Relaxed structures: SnBi

A uniaxial stress strained SnBi along [010]. Positive strain is tensile. The atoms and the rest of the lattice relaxed, so that the only stress is the imposed one.

SnBi (Cmce), unstable to distortion according to a learned potential, relaxed in PBE (VASP):
{"group": "Cmce", "cell": {"a": 11.319, "b": 6.483, "c": 6.593}, "sites": [["Bi", "8d", 0.206, 0, 0], ["Sn", "8f", 0, 0.1628, 0.6752]]}

SnBi (Cmce), -0.75% uniaxial strain along [010], relaxed in PBE (VASP):
{"group": "Cmce", "cell": {"a": 11.374, "b": 6.435, "c": 6.596}, "sites": [["Bi", "8d", 0.2052, 0, 0], ["Sn", "8f", 0, 0.1624, 0.6761]]}

SnBi (Cmce), -1.5% uniaxial strain along [010], relaxed in PBE (VASP):
{"group": "Cmce", "cell": {"a": 11.431, "b": 6.386, "c": 6.6}, "sites": [["Bi", "8d", 0.2045, 0, 0], ["Sn", "8f", 0, 0.1619, 0.6769]]}

SnBi (Cmce), -2.25% uniaxial strain along [010], relaxed in PBE (VASP):
{"group": "Cmce", "cell": {"a": 11.493, "b": 6.338, "c": 6.602}, "sites": [["Bi", "8d", 0.2036, 0, 0], ["Sn", "8f", 0, 0.1614, 0.6778]]}

SnBi (Cmce), -2.25% uniaxial strain along [010], other dimensions held, relaxed in PBE (VASP):
{"group": "Cmce", "cell": {"a": 11.318, "b": 6.338, "c": 6.593}, "sites": [["Bi", "8d", 0.2051, 0, 0], ["Sn", "8f", 0, 0.1627, 0.676]]}
